Trigonal AgGaSeTe from first principles

This crystal was modelled from InGaSeTe (R3m; itself made from InSe by substitution) by replacing In by Ag.

How was it computed?
VASP relaxed the cell in PBE+D3(BJ), with PBE PAW potentials (Ga_d, Se, Ag, Te), a 450 eV cutoff, Gaussian smearing of 0.1 eV.

Computing times, on virtual CPUs of a shared server
Method | k-points | One run
PBE+D3(BJ) (VASP) | 10×10×10 | 4.3 min on 2 CPUs
One run is the wall time to compute the 4-atom cell from scratch, at fixed geometry with those k-points, plus any analysis of its bands, orbitals and charges, which differs between methods.

A machine-learned potential finds that this structure, once disturbed, distorts and gains at least 143 meV per atom. The density of states is a broadened average over interpolated bands, and can be 20% or more from the value at the Fermi level itself. The Fermi velocity is from interpolated bands, which at times puts it 10 to 20% too low.

What does the calculation predict?
Property | PBE+D3(BJ)
Formation energy (eV/atom) | −0.014
Volume per atom (Å³) | 24.52
Density of states at E_F (states/eV per atom) | 0.66
Mean Fermi velocity (10⁵ m/s) | 5.9

It has no band gap in PBE+D3(BJ).

Where are the atoms?
Trigonal, R3m (No. 160, hexagonal axes), with a = 3.668 Å, c = 25.261 Å
Ga 3a (0, 0, 0.1113)
Se 3a (0, 0, 0.8291)
Ag 3a (0, 0, 0.0121)
Te 3a (0, 0, 0.6052)